Relaxed structures: C

Biaxial strain was applied to pure C in the (110) plane. Positive strain is tensile. The atoms and the rest of the lattice relaxed, so that the only stress is the imposed one.

C (Ia-3), -2.4% biaxial strain in the (110) plane, relaxed in r2SCAN (VASP):
{"group": "C2/c", "cell": {"a": 6.173, "b": 4.365, "c": 4.424, "beta": 134.23}, "sites": [["C", "8f", 0.1561, 0.1557, 0.3126], ["C", "8f", 0.1562, 0.3448, 0.0018]]}

C (Ia-3), -2.4% biaxial strain in the (110) plane, relaxed in PBEsol (VASP):
{"group": "C2/c", "cell": {"a": 6.145, "b": 4.345, "c": 4.405, "beta": 134.22}, "sites": [["C", "8f", 0.1551, 0.3455, 0.0014], ["C", "8f", 0.1554, 0.155, 0.3111]]}

C (Ia-3), -1.2% biaxial strain in the (110) plane, relaxed in r2SCAN (VASP):
{"group": "C2/c", "cell": {"a": 6.249, "b": 4.419, "c": 4.448, "beta": 134.62}, "sites": [["C", "8f", 0.1562, 0.156, 0.8127], ["C", "8f", 0.1563, 0.3442, 0.5009]]}

C (Ia-3), -1.2% biaxial strain in the (110) plane, relaxed in PBEsol (VASP):
{"group": "C2/c", "cell": {"a": 6.221, "b": 4.399, "c": 4.428, "beta": 134.61}, "sites": [["C", "8f", 0.1554, 0.345, 0.5007], ["C", "8f", 0.1555, 0.1553, 0.8112]]}

C (Ia-3), +1.2% biaxial strain in the (110) plane, relaxed in r2SCAN (VASP):
{"group": "C2/c", "cell": {"a": 6.319, "b": 4.526, "c": 4.497, "beta": 134.63}, "sites": [["C", "8f", 0.1565, 0.3429, 0.3139], ["C", "8f", 0.1567, 0.1569, 0.0003]]}

C (Ia-3), +1.2% biaxial strain in the (110) plane, relaxed in PBEsol (VASP):
{"group": "C2/c", "cell": {"a": 6.289, "b": 4.505, "c": 4.476, "beta": 134.62}, "sites": [["C", "8f", 0.1559, 0.3437, 0.8124], ["C", "8f", 0.1559, 0.156, 0.5003]]}

C (Ia-3), +2.4% biaxial strain in the (110) plane, relaxed in r2SCAN (VASP):
{"group": "C2/c", "cell": {"a": 6.315, "b": 4.58, "c": 4.522, "beta": 134.26}, "sites": [["C", "8f", 0.1565, 0.342, 0.8148], ["C", "8f", 0.157, 0.1574, 0.5007]]}

C (Ia-3), +2.4% biaxial strain in the (110) plane, relaxed in PBEsol (VASP):
{"group": "C2/c", "cell": {"a": 6.283, "b": 4.559, "c": 4.501, "beta": 134.25}, "sites": [["C", "8f", 0.156, 0.3429, 0.3135], ["C", "8f", 0.1561, 0.1565, 0.0006]]}

C (Ia-3), +2.4% biaxial strain in the (110) plane, other dimensions held, relaxed in r2SCAN (VASP):
{"group": "C2/c", "cell": {"a": 6.325, "b": 4.58, "c": 4.527, "beta": 134.32}, "sites": [["C", "8f", 0.0917, 0.0921, 0.1852], ["C", "8f", 0.0936, 0.4074, 0.0006]]}

C (Ia-3), +2.4% biaxial strain in the (110) plane, other dimensions held, relaxed in PBEsol (VASP):
{"group": "C2/c", "cell": {"a": 6.296, "b": 4.559, "c": 4.506, "beta": 134.32}, "sites": [["C", "8f", 0.1561, 0.3429, 0.8135], ["C", "8f", 0.1562, 0.1565, 0.5006]]}
